Computed properties of LaPdAs (P-6m2)

This crystal was derived from BaPdAs (P-6m2) by replacing Ba by La.

Structure relaxed by r2SCAN in the program VASP. Also run on that structure: G0W0@PBEsol (VASP) and RPA@r2SCAN (VASP). Relaxed separately: PBEsol (VASP).

Computing times, on virtual CPUs of a shared Intel Xeon server
Method | k-points | One run
r2SCAN (VASP) | 10×10×8 | not given
r2SCAN (GPAW) | 10×10×8 | 2.5 min on 2 CPUs
PBEsol (VASP) | 10×10×8 | not given
LAK (VASP) | 10×10×8 | not given
HSE06 (VASP) | 8×8×8 | not given
sX-LDA (VASP) | 8×8×8 | not given
G0W0@PBEsol (VASP) | 8×8×6 | not given
RPA@r2SCAN (VASP) | n/a | not given
One run is the wall time to compute the 3-atom cell from scratch, at fixed geometry with those k-points, plus any analysis of its bands, orbitals and charges, which differs between methods. HSE06 (VASP) takes its exact exchange from every second k-point along each axis. sX-LDA (VASP) takes its exact exchange from every second k-point along each axis. G0W0@PBEsol (VASP) takes its exchange and screening from every second k-point along each axis. The RPA's time for a cell covers about twenty starts of its program, on the primitive cell and several k-meshes, which count as one run.

The RPA's numerical error is about 5 meV per atom in a crystal with a clear gap and 15 in one without, or at times three times that, so it doesn't resolve smaller differences. The Fermi velocity is from interpolated bands, which at times puts it 10 to 20% too low. The density of states is a broadened average over interpolated bands, and can be 20% or more from the value at the Fermi level itself.

Property | Method and value
Formation energy (eV/atom) | r2SCAN gives −1.398, PBEsol gives −1.251, RPA@r2SCAN gives −1.305
Volume per atom (Å³) | r2SCAN gives 22.52, PBEsol gives 21.76
Bulk modulus (GPa) | r2SCAN gives 99, PBEsol gives 103
Density of states at E_F (states/eV per atom) | r2SCAN gives 0.28, G0W0@PBEsol gives 0.30, PBEsol gives 0.32
Shear modulus (GPa) | r2SCAN gives 42, PBEsol gives 43
Debye temperature from elasticity (K) | r2SCAN gives 272, PBEsol gives 275
Highest phonon at Γ (cm⁻¹) | PBEsol gives 216
Mean Fermi velocity (10⁵ m/s) | r2SCAN gives 3.2, G0W0@PBEsol gives 4.1, PBEsol gives 3.4

It has no band gap in r2SCAN. It has none in HSE06 or sX-LDA either.

At 0 K, PBEsol finds no imaginary vibration at the zone centre.

The crystal is hexagonal (P-6m2). Its primitive cell in POSCAR format:
LaPdAs
1.0
4.3805 0 0
-2.1903 3.7937 0
0 0 4.0652
As Pd La
1 1 1
Direct
0.6667 0.3333 0.5
0.3333 0.6667 0.5
0 0 0